Relaxed structures: TiVS2

The outermost plane of Ti on both faces of a (010) film of TiVS2 was replaced by Cr, Zr or Hf. The film has 16 atoms in its cell. They relaxed, at the in-plane lattice that an earlier step gave it.

A (010) film of TiVS2, about 12 Å thick (on the ordered crystal's own axes), relaxed in PBEsol (Quantum ESPRESSO):
16
Lattice="5.8841 0 0 0 3.2559 0 0 0 23.9347" pbc="T T F"
Ti 2.83 0 6.729
S 1.257 1.628 7.22
S 4.624 0 8.106
V 3.046 1.628 8.776
V 0.061 1.628 9.351
S 1.633 0 10.021
S 4.232 1.628 10.927
Ti 5.853 0 11.678
Ti 2.911 0 12.256
S 1.29 1.628 13.007
S 4.575 0 13.914
V 3.003 1.628 14.584
V 0.104 1.628 15.159
S 1.682 0 15.828
S 4.199 1.628 16.715
Ti 5.772 0 17.206

A (010) film of TiVS2, about 12 Å thick (on the ordered crystal's own axes), with Cr for the outermost Ti, spin-polarized, relaxed in PBEsol (Quantum ESPRESSO) (doubtful):
16
Lattice="5.8841 0 0 0 3.2559 0 0 0 23.4778" pbc="T T F"
Cr 2.767 0 6.614
S 1.296 1.628 6.97
S 4.59 0 7.873
V 3.039 1.628 8.593
V 0.083 1.628 9.086
S 1.625 0 9.802
S 4.269 1.628 10.704
Ti 5.867 0 11.466
Ti 2.925 0 12.012
S 1.327 1.628 12.774
S 4.567 0 13.675
V 3.025 1.628 14.392
V 0.097 1.628 14.885
S 1.648 0 15.605
S 4.238 1.628 16.508
Cr 5.709 0 16.863

A (010) film of TiVS2, about 12 Å thick (on the ordered crystal's own axes), with Zr for the outermost Ti, relaxed in PBEsol (Quantum ESPRESSO):
16
Lattice="5.8841 0 0 0 3.2559 0 0 0 23.4778" pbc="T T F"
Zr 2.886 0 6.258
S 1.21 1.628 7.003
S 4.614 0 7.912
V 3.035 1.628 8.535
V 0.067 1.628 9.126
S 1.642 0 9.792
S 4.228 1.628 10.693
Ti 5.855 0 11.449
Ti 2.913 0 12.029
S 1.286 1.628 12.785
S 4.584 0 13.686
V 3.009 1.628 14.352
V 0.093 1.628 14.943
S 1.672 0 15.566
S 4.152 1.628 16.475
Zr 5.828 0 17.22

A (010) film of TiVS2, about 12 Å thick (on the ordered crystal's own axes), with Hf for the outermost Ti, relaxed in PBEsol (Quantum ESPRESSO):
16
Lattice="5.8841 0 0 0 3.2559 0 0 0 23.4778" pbc="T T F"
Hf 2.886 0 6.281
S 1.212 1.628 6.997
S 4.617 0 7.903
V 3.034 1.628 8.555
V 0.062 1.628 9.122
S 1.635 0 9.792
S 4.235 1.628 10.693
Ti 5.857 0 11.457
Ti 2.915 0 12.02
S 1.293 1.628 12.785
S 4.577 0 13.686
V 3.004 1.628 14.356
V 0.092 1.628 14.923
S 1.675 0 15.574
S 4.154 1.628 16.481
Hf 5.828 0 17.197
